Relaxed structures: WHf3S4Se4

The Hf and W atoms of WHf3S4Se4 were arranged in different patterns on the sites that they share. All patterns used one cell of 24 atoms with 8 of these sites, and the atoms and the lattice relaxed.

WHf3S4Se4 (Cc), relaxed in PBEsol (VASP):
{"group": "Cc", "cell": {"a": 12.497, "b": 7.059, "c": 12.492, "beta": 108.19}, "sites": [["Hf", "4a", 0.183, 0.2493, 0.8107], ["Hf", "4a", 0.4382, 0.0045, 0.3112], ["Hf", "4a", 0.4389, 0.2673, 0.0673], ["S", "4a", 0.0573, 0.243, 0.9336], ["S", "4a", 0.0598, 0.4924, 0.685], ["S", "4a", 0.0625, 0.0098, 0.1931], ["S", "4a", 0.3161, 0.2591, 0.1927], ["Se", "4a", 0.0697, 0.2391, 0.4365], ["Se", "4a", 0.3097, 0.4768, 0.4347], ["Se", "4a", 0.3109, 0.0058, 0.4443], ["Se", "4a", 0.3141, 0.2595, 0.68], ["W", "4a", 0.4397, 0.493, 0.3109]]}

WHf3S4Se4 (Cm), Cm order with 33% unlike pairs, relaxed in PBEsol (VASP):
{"group": "Cm", "cell": {"a": 12.558, "b": 7.075, "c": 12.498, "beta": 108.34}, "sites": [["Hf", "2a", 0.184, 0, 0.5713], ["Hf", "2a", 0.197, 0.5, 0.0609], ["Hf", "2a", 0.4333, 0.5, 0.312], ["Hf", "2a", 0.4394, 0, 0.8057], ["Hf", "4b", 0.1865, 0.2537, 0.3112], ["S", "2a", 0.0543, 0, 0.6901], ["S", "2a", 0.0683, 0.5, 0.1851], ["S", "2a", 0.309, 0.5, 0.4345], ["S", "2a", 0.3179, 0, 0.9414], ["S", "4b", 0.3067, 0.2477, 0.6928], ["S", "4b", 0.3121, 0.2501, 0.1875], ["Se", "2a", 0.0583, 0, 0.1774], ["Se", "2a", 0.0794, 0.5, 0.6931], ["Se", "2a", 0.3093, 0.5, 0.9201], ["Se", "2a", 0.3179, 0, 0.444], ["Se", "4b", 0.0568, 0.2643, 0.4421], ["Se", "4b", 0.0632, 0.2324, 0.9365], ["W", "4b", 0.1906, 0.2008, 0.812]]}
